Relaxed structures: MoGeSi

Films of MoGeSi with (100) faces were cut to different thicknesses. Each has the bulk's composition, and bare surfaces. The in-plane lattice was held at the bulk's, and all atoms relaxed.

The (100) surface of MoGeSi (I4mm), 4.9 Å film, relaxed in PBEsol (GPAW):
9
Lattice="8.0126 0 0 0 3.2458 0 0 0 16.2456" pbc="T T F"
Ge 6.624 1.623 6.469
Si 1.364 1.623 6.583
Mo 4.02 1.623 6.681
Mo 0.008 0 8.123
Ge 2.652 0 8.123
Si 5.375 0 8.123
Mo 4.02 1.623 9.565
Si 1.364 1.623 9.662
Ge 6.624 1.623 9.777

The (100) surface of MoGeSi (I4mm), 6.5 Å film, relaxed in PBEsol (GPAW):
12
Lattice="8.0126 0 0 0 3.2458 0 0 0 17.8683" pbc="T T F"
Ge 6.566 1.623 6.43
Si 1.443 1.623 6.599
Mo 4.007 1.623 6.693
Mo 0.014 0 8.089
Si 5.329 0 8.089
Ge 2.672 0 8.174
Ge 6.678 1.623 9.694
Si 1.323 1.623 9.779
Mo 4.02 1.623 9.779
Mo 0.001 0 11.176
Si 5.45 0 11.269
Ge 2.559 0 11.439

The (100) surface of MoGeSi (I4mm), 8.1 Å film, relaxed in PBEsol (GPAW):
15
Lattice="8.0126 0 0 0 3.2458 0 0 0 19.4911" pbc="T T F"
Ge 6.611 1.623 6.446
Si 1.394 1.623 6.584
Mo 4.016 1.623 6.676
Mo 0.015 0 8.141
Ge 2.675 0 8.131
Si 5.339 0 8.08
Si 1.293 1.623 9.746
Mo 4.025 1.623 9.746
Ge 6.664 1.623 9.746
Mo 0.015 0 11.35
Ge 2.675 0 11.36
Si 5.339 0 11.412
Mo 4.016 1.623 12.815
Si 1.394 1.623 12.907
Ge 6.611 1.623 13.045
